Relaxed structures: SrHfO3

In SrHfO3, one Sr atom in 8 (4-fold site) was replaced by Ru, Ce or Gd. All runs used one cell of 40 atoms, in which the atoms and the lattice relaxed.

SrHfO3 (Cmcm), relaxed in PBEsol (our DFT code):
{"group": "Cmcm", "cell": {"a": 8.093, "b": 8.193, "c": 8.151}, "sites": [["Hf", "8d", 0.25, 0.25, 0], ["O", "8e", 0.2115, 0, 0], ["O", "8f", 0, 0.2855, 0.0454], ["O", "8g", 0.2029, 0.2543, 0.75], ["Sr", "4c", 0, 0.0063, 0.25], ["Sr", "4c", 0, 0.489, 0.75]]}

SrHfO3 (Cmcm), relaxed in AM05 (SIESTA):
{"group": "Cmcm", "cell": {"a": 8.109, "b": 8.222, "c": 8.141}, "sites": [["Hf", "8d", 0.25, 0.25, 0], ["O", "8e", 0.222, 0, 0], ["O", "8f", 0, 0.2759, 0.0456], ["O", "8g", 0.2036, 0.253, 0.75], ["Sr", "4c", 0, 0.0059, 0.25], ["Sr", "4c", 0, 0.492, 0.75]]}

Ru substituting for Sr (4-fold site) in SrHfO3 (Cmcm), 1 in 8, spin-polarized, relaxed in PBEsol (our DFT code):
{"group": "Imm2", "cell": {"a": 8.061, "b": 16.254, "c": 8.125}, "sites": [["Hf", "8e", 0.2492, 0.1253, 0.7445], ["Hf", "8e", 0.2495, 0.3766, 0.7544], ["O", "4c", 0.1887, 0, 0.7155], ["O", "4c", 0.1962, 0.5, 0.7551], ["O", "4d", 0, 0.095, 0.3075], ["O", "4d", 0, 0.154, 0.7225], ["O", "4d", 0, 0.3541, 0.7101], ["O", "4d", 0, 0.401, 0.2868], ["O", "8e", 0.198, 0.3676, 0.9999], ["O", "8e", 0.1999, 0.2492, 0.2535], ["O", "8e", 0.2109, 0.1188, 0], ["Ru", "2a", 0, 0, 0.5095], ["Sr", "2a", 0, 0, 0.9996], ["Sr", "2b", 0, 0.5, 0.0105], ["Sr", "2b", 0, 0.5, 0.5178], ["Sr", "4d", 0, 0.2479, 0.9902], ["Sr", "4d", 0, 0.2516, 0.4891]]}

Ru substituting for Sr (4-fold site) in SrHfO3 (Cmcm), 1 in 8, spin-polarized, relaxed in r2SCAN (our DFT code):
{"group": "Imm2", "cell": {"a": 8.099, "b": 16.323, "c": 8.161}, "sites": [["Hf", "8e", 0.2493, 0.1253, 0.7451], ["Hf", "8e", 0.2495, 0.3764, 0.7542], ["O", "4c", 0.1913, 0, 0.7176], ["O", "4c", 0.1989, 0.5, 0.7548], ["O", "4d", 0, 0.0962, 0.3038], ["O", "4d", 0, 0.1522, 0.7222], ["O", "4d", 0, 0.3548, 0.7119], ["O", "4d", 0, 0.4001, 0.2854], ["O", "8e", 0.2013, 0.3681, 0], ["O", "8e", 0.2021, 0.2493, 0.2534], ["O", "8e", 0.2125, 0.1193, 0], ["Ru", "2a", 0, 0, 0.5089], ["Sr", "2a", 0, 0, 0.0015], ["Sr", "2b", 0, 0.5, 0.0104], ["Sr", "2b", 0, 0.5, 0.5172], ["Sr", "4d", 0, 0.2482, 0.9901], ["Sr", "4d", 0, 0.2513, 0.4898]]}

Ru substituting for Sr (4-fold site) in SrHfO3 (Cmcm), 1 in 8, spin-polarized, relaxed in AM05 (SIESTA):
{"group": "Imm2", "cell": {"a": 8.075, "b": 16.267, "c": 8.137}, "sites": [["Hf", "8e", 0.2491, 0.1253, 0.2553], ["Hf", "8e", 0.2497, 0.3765, 0.2456], ["O", "4c", 0.1904, 0, 0.2837], ["O", "4c", 0.1994, 0.5, 0.2453], ["O", "4d", 0, 0.0956, 0.6961], ["O", "4d", 0, 0.1523, 0.2747], ["O", "4d", 0, 0.3552, 0.2856], ["O", "4d", 0, 0.4, 0.7165], ["O", "8e", 0.2023, 0.3676, 0.0001], ["O", "8e", 0.2025, 0.2492, 0.7473], ["O", "8e", 0.2152, 0.1192, 0], ["Ru", "2a", 0, 0, 0.4914], ["Sr", "2a", 0, 0, 0.999], ["Sr", "2b", 0, 0.5, 0.4832], ["Sr", "2b", 0, 0.5, 0.99], ["Sr", "4d", 0, 0.2482, 0.0102], ["Sr", "4d", 0, 0.2518, 0.5094]]}

Ce substituting for Sr (4-fold site) in SrHfO3 (Cmcm), 1 in 8, spin-polarized, relaxed in PBEsol (our DFT code):
{"group": "Imm2", "cell": {"a": 8.083, "b": 16.386, "c": 8.153}, "sites": [["Ce", "2a", 0, 0, 0.4823], ["Hf", "8e", 0.2494, 0.3751, 0.2504], ["Hf", "8e", 0.2499, 0.3747, 0.7498], ["O", "4c", 0.2046, 0, 0.2579], ["O", "4c", 0.2098, 0.5, 0.2551], ["O", "4d", 0, 0.1024, 0.6998], ["O", "4d", 0, 0.1423, 0.2992], ["O", "4d", 0, 0.3558, 0.2933], ["O", "4d", 0, 0.3953, 0.7074], ["O", "8e", 0.2017, 0.1248, 0], ["O", "8e", 0.2056, 0.3761, 0.0003], ["O", "8e", 0.2078, 0.2498, 0.7455], ["Sr", "2a", 0, 0, 0.9918], ["Sr", "2b", 0, 0.5, 0.486], ["Sr", "2b", 0, 0.5, 0.9936], ["Sr", "4d", 0, 0.2501, 0.5131], ["Sr", "4d", 0, 0.2511, 0.0051]]}

Ce substituting for Sr (4-fold site) in SrHfO3 (Cmcm), 1 in 8, spin-polarized, relaxed in r2SCAN (our DFT code):
{"group": "Imm2", "cell": {"a": 8.123, "b": 16.418, "c": 8.214}, "sites": [["Ce", "2a", 0, 0, 0.5132], ["Hf", "8e", 0.2494, 0.3749, 0.7495], ["Hf", "8e", 0.2498, 0.3747, 0.2503], ["O", "4c", 0.2048, 0, 0.7447], ["O", "4c", 0.2095, 0.5, 0.7454], ["O", "4d", 0, 0.1033, 0.2919], ["O", "4d", 0, 0.1437, 0.7084], ["O", "4d", 0, 0.3551, 0.7123], ["O", "4d", 0, 0.3958, 0.2872], ["O", "8e", 0.2076, 0.2499, 0.2543], ["O", "8e", 0.2085, 0.1251, 0], ["O", "8e", 0.2118, 0.3762, 0.9998], ["Sr", "2a", 0, 0, 0.0069], ["Sr", "2b", 0, 0.5, 0.0062], ["Sr", "2b", 0, 0.5, 0.5118], ["Sr", "4d", 0, 0.2501, 0.4888], ["Sr", "4d", 0, 0.2505, 0.9943]]}

Gd substituting for Sr (4-fold site) in SrHfO3 (Cmcm), 1 in 8, spin-polarized, relaxed in PBEsol (our DFT code):
{"group": "Imm2", "cell": {"a": 8.073, "b": 16.373, "c": 8.132}, "sites": [["Gd", "2a", 0, 0, 0.5196], ["Hf", "8e", 0.2491, 0.3747, 0.2489], ["Hf", "8e", 0.2499, 0.3755, 0.7509], ["O", "4c", 0.202, 0, 0.7303], ["O", "4c", 0.2077, 0.5, 0.7491], ["O", "4d", 0, 0.1008, 0.3068], ["O", "4d", 0, 0.1421, 0.7008], ["O", "4d", 0, 0.356, 0.7059], ["O", "4d", 0, 0.3968, 0.2938], ["O", "8e", 0.2015, 0.3736, 0.9998], ["O", "8e", 0.2017, 0.1228, 0.9999], ["O", "8e", 0.2074, 0.2498, 0.2544], ["Sr", "2a", 0, 0, 0.0055], ["Sr", "2b", 0, 0.5, 0.0081], ["Sr", "2b", 0, 0.5, 0.5178], ["Sr", "4d", 0, 0.2499, 0.4876], ["Sr", "4d", 0, 0.2504, 0.9924]]}

Gd substituting for Sr (4-fold site) in SrHfO3 (Cmcm), 1 in 8, spin-polarized, relaxed in r2SCAN (our DFT code):
{"group": "Imm2", "cell": {"a": 8.11, "b": 16.441, "c": 8.16}, "sites": [["Gd", "2a", 0, 0, 0.4795], ["Hf", "8e", 0.249, 0.3746, 0.7512], ["Hf", "8e", 0.2498, 0.3755, 0.2489], ["O", "4c", 0.2037, 0, 0.271], ["O", "4c", 0.2094, 0.5, 0.2505], ["O", "4d", 0, 0.101, 0.6936], ["O", "4d", 0, 0.1408, 0.2987], ["O", "4d", 0, 0.3568, 0.2925], ["O", "4d", 0, 0.3959, 0.7077], ["O", "8e", 0.2031, 0.3735, 0.0003], ["O", "8e", 0.2032, 0.1226, 0.0002], ["O", "8e", 0.2096, 0.2497, 0.7458], ["Sr", "2a", 0, 0, 0.9927], ["Sr", "2b", 0, 0.5, 0.4828], ["Sr", "2b", 0, 0.5, 0.9914], ["Sr", "4d", 0, 0.2499, 0.5118], ["Sr", "4d", 0, 0.2504, 0.0086]]}
